Tetragonal Mg2HfAl from first principles

Mg2HfAl was modelled from Mg2HfIn (P4/mmm) by replacing In by Al.

How was it computed?
The geometry is from r2SCAN (our DFT code, 500 eV cutoff) under symmetry constraints. Single-point runs followed with RPA@r2SCAN (VASP). Values from the hybrid HSE06 (our DFT code) and the machine-learned potential MACE-MPA-0 follow a separate relaxation.

Computing times, on virtual CPUs of a shared AMD EPYC server
Method | k-points | One run
r2SCAN (our DFT code) | 9×9×9 | 30 s on 1 CPU
r2SCAN (GPAW) | 9×9×9 | not given
MS2 (GPAW) | 9×9×9 | not given
SCAN+rVV10 (VASP) | 9×9×9 | not given
HSE06 (our DFT code) | 7×7×7 | 38 s on 2 CPUs
HSEsol (our DFT code) | 7×7×7 | 38 s on 2 CPUs
RPA@r2SCAN (VASP) | n/a | not given
MACE-MPA-0 | n/a | under 1 s on 1 CPU
One run is the wall time to compute the 4-atom cell from scratch, at fixed geometry with those k-points, plus any analysis of its bands, orbitals and charges, which differs between methods. The RPA's time for a cell covers about twenty starts of its program, on the primitive cell and several k-meshes, which count as one run.

The RPA's numerical error is about 5 meV per atom in a crystal with a clear gap and 15 in one without, or at times three times that, so it doesn't resolve smaller differences. The Fermi velocity is from interpolated bands, which at times puts it 10 to 20% too low. HSE06 tends to make a metal's bands too wide and its moments too large, so a GGA is often nearer to measurement. The density of states is a broadened average over interpolated bands, and can be 20% or more from the value at the Fermi level itself.

Where are the atoms?
Tetragonal, P4/mmm (No. 123), with a = 4.173 Å, c = 4.488 Å
Mg 2e (0, 1/2, 1/2)
Al 1c (1/2, 1/2, 0)
Hf 1a (0, 0, 0)

What does the calculation predict?
Property | Method and value
Formation energy (eV/atom) | r2SCAN gives −0.112, HSE06 gives −0.108, RPA@r2SCAN gives −0.098, MACE-MPA-0 gives −0.092
Volume per atom (Å³) | r2SCAN gives 19.54, HSE06 gives 19.65, MACE-MPA-0 gives 19.90
Bulk modulus (GPa) | HSE06 gives 76, MACE-MPA-0 gives 67
Density of states at E_F (states/eV per atom) | r2SCAN gives 0.40, HSE06 gives 0.33
Shear modulus (GPa) | HSE06 gives 50, MACE-MPA-0 gives 49
Highest phonon at Γ (cm⁻¹) | HSE06 gives 307, MACE-MPA-0 gives 276
Mean Fermi velocity (10⁵ m/s) | r2SCAN gives 5.7, HSE06 gives 6.7

It has no band gap in r2SCAN, and the states at the Fermi level are mainly Hf d. It has none in HSE06 or HSEsol either.

What is known of its stability?
At 0 K, HSE06 finds no imaginary vibration at the zone centre.